Relaxed structures: Ge3BrI5

The amount of In in Ge3BrI5 was varied, by putting it in place of one Ge atom (site 2 of 3) in cells of 36 and 18 atoms. In each cell the atoms and the lattice relaxed.

In substituting for Ge (site 2 of 3) in Ge3BrI5 (P3m1), 8.33% In, spin-polarized, relaxed in r2SCAN+rVV10:
{"group": "P3m1", "cell": {"a": 8.404, "c": 20.489}, "sites": [["Br", "1c", "2/3", "1/3", 0.0828], ["Br", "3d", 0.1631, 0.3261, 0.0829], ["Ge", "1b", "1/3", "2/3", 0.0071], ["Ge", "1c", "2/3", "1/3", 0.3265], ["Ge", "3d", 0.0001, 0.5, 0.6676], ["Ge", "3d", 0.1666, 0.3332, 0.3265], ["Ge", "3d", 0.33, 0.165, 0.0108], ["I", "1a", 0, 0, 0.4129], ["I", "1a", 0, 0, 0.9232], ["I", "1b", "1/3", "2/3", 0.2408], ["I", "1b", "1/3", "2/3", 0.7537], ["I", "1c", "2/3", "1/3", 0.5818], ["I", "3d", 0.0043, 0.5022, 0.9237], ["I", "3d", 0.1718, 0.3435, 0.5798], ["I", "3d", 0.3331, 0.1666, 0.2411], ["I", "3d", 0.3435, 0.1717, 0.7562], ["I", "3d", 0.5002, 0.0004, 0.4125], ["In", "1a", 0, 0, 0.6679]]}

In substituting for Ge (site 2 of 3) in Ge3BrI5 (P3m1), 8.33% In, spin-polarized, relaxed in rVV10:
{"group": "P3m1", "cell": {"a": 8.538, "c": 20.39}, "sites": [["Br", "1c", "2/3", "1/3", 0.0847], ["Br", "3d", 0.1657, 0.3314, 0.085], ["Ge", "1b", "1/3", "2/3", 0.01], ["Ge", "1c", "2/3", "1/3", 0.3261], ["Ge", "3d", 0.0001, 0.5, 0.6678], ["Ge", "3d", 0.1665, 0.3329, 0.3265], ["Ge", "3d", 0.3324, 0.1662, 0.01], ["I", "1a", 0, 0, 0.4157], ["I", "1a", 0, 0, 0.9207], ["I", "1b", "1/3", "2/3", 0.2387], ["I", "1b", "1/3", "2/3", 0.7566], ["I", "1c", "2/3", "1/3", 0.5794], ["I", "3d", 0.0017, 0.5009, 0.9216], ["I", "3d", 0.1726, 0.3451, 0.5772], ["I", "3d", 0.3329, 0.1665, 0.2384], ["I", "3d", 0.3446, 0.1723, 0.7588], ["I", "3d", 0.5004, 0.0008, 0.4148], ["In", "1a", 0, 0, 0.6677]]}

In substituting for Ge (site 2 of 3) in Ge3BrI5 (P3m1), 16.7% In, spin-polarized, relaxed in r2SCAN+rVV10:
18
Lattice="2.0984 -3.6346 0 -4.1969 0 0 0 0 -41.1601" pbc="T T T"
I 0 -2.423 -39.544
I -2.098 -1.212 -36.09
Ge 0 -2.423 -34.324
I 0 0 -32.568
I 0 -2.423 -29.12
Ge 0 0 -27.353
I -2.098 -1.212 -25.599
Br 0 0 -22.351
Ge -2.098 -1.212 -20.854
I 0 -2.423 -19.085
I -2.098 -1.212 -15.662
In 0 -2.423 -13.735
I 0 0 -11.817
I 0 -2.423 -8.415
Ge 0 0 -6.649
I -2.098 -1.212 -4.894
Br 0 0 -1.649
Ge -2.098 -1.212 -0.152

In substituting for Ge (site 2 of 3) in Ge3BrI5 (P3m1), 16.7% In, spin-polarized, relaxed in rVV10:
18
Lattice="2.1336 -3.6956 0 -4.2673 0 0 0 0 -40.9366" pbc="T T T"
I 0 -2.464 -39.272
I -2.134 -1.232 -35.937
Ge 0 -2.464 -34.13
I 0 0 -32.334
I 0 -2.464 -29.011
Ge 0 0 -27.203
I -2.134 -1.232 -25.411
Br 0 0 -22.282
Ge -2.134 -1.232 -20.753
I 0 -2.464 -18.945
I -2.134 -1.232 -15.652
In 0 -2.464 -13.672
I 0 0 -11.7
I 0 -2.464 -8.418
Ge 0 0 -6.61
I -2.134 -1.232 -4.814
Br 0 0 -1.673
Ge -2.134 -1.232 -0.144
